Crystal record: ScZr2Al (I4/mmm)

The starting structure is a calculated one from the Alexandria database (agm003191228).

Structure relaxed by r2SCAN in our DFT code. Relaxed separately: PBEsol (our DFT code).

Computing times, on virtual CPUs of a shared AMD EPYC server
Method | k-points | One run
r2SCAN (our DFT code) | 11×11×11 | 37 s on 1 CPU
PBEsol (our DFT code) | 11×11×11 | 23 s on 1 CPU
TM (VASP) | 11×11×11 | not given
r2SCAN+SOC (our DFT code) | 11×11×11 | 65 s on 1 CPU
HISS+SOC (our DFT code) | 9×9×9 | 87 s on 16 CPUs
HSE06 (our DFT code) | 9×9×9 | 23 s on 6 CPUs
One run is the wall time to compute the 4-atom cell from scratch, at fixed geometry with those k-points, plus any analysis of its bands, orbitals and charges, which differs between methods.

The plasma energy is the unscreened one, from the bands' slopes on the Fermi surface, which was sampled on a fine grid of its own, and not on the k-mesh. It is not the plasmon's energy, which is shifted by transitions between bands. Among metals that have been measured, Drude fits to optical data mostly come within 10% of such values for simple and noble metals. They are up to about 40% lower for transition metals and their compounds, and lower still for strongly correlated ones. The mean over directions is a root mean square. The resistivity is only the part that phonons cause in a perfect, ordered crystal, by the Boltzmann equation with harmonic phonons and no thermal expansion. In tests, half of 74 compounds measured 1.1 to 2 times r2SCAN's value, or 1.2 to 2.1 times PBEsol's, in part from their defects. A quarter measured more, carbides often several times as much, and a few about a third less than was computed. The mean over directions is the inverse of the mean conductivity, and is near a polycrystal's value.

The crystal is tetragonal (I4/mmm). Its primitive cell in POSCAR format:
ScZr2Al
1.0
-2.1599 2.1599 4.5245
2.1599 -2.1599 4.5245
2.1599 2.1599 -4.5245
Al Sc Zr
1 1 2
Direct
0.5 0.5 0
0 0 0
0.75 0.25 0.5
0.25 0.75 0.5

At 0 K, r2SCAN finds no imaginary vibration in a supercell of 256 atoms.

Formation energy (eV/atom): r2SCAN gives −0.277, PBEsol gives −0.276
Volume per atom (Å³): r2SCAN gives 21.11, PBEsol gives 20.36
Resistivity from phonons at 300 K (mean over directions), in μΩ cm: r2SCAN gives 42.1, PBEsol gives 35.7
Drude plasma energy (mean over directions), in eV: r2SCAN gives 4.33, PBEsol gives 4.28

It has no band gap in r2SCAN, and the states at the Fermi level are mainly Zr d and Sc d. It has none in HISS+SOC or HSE06 either.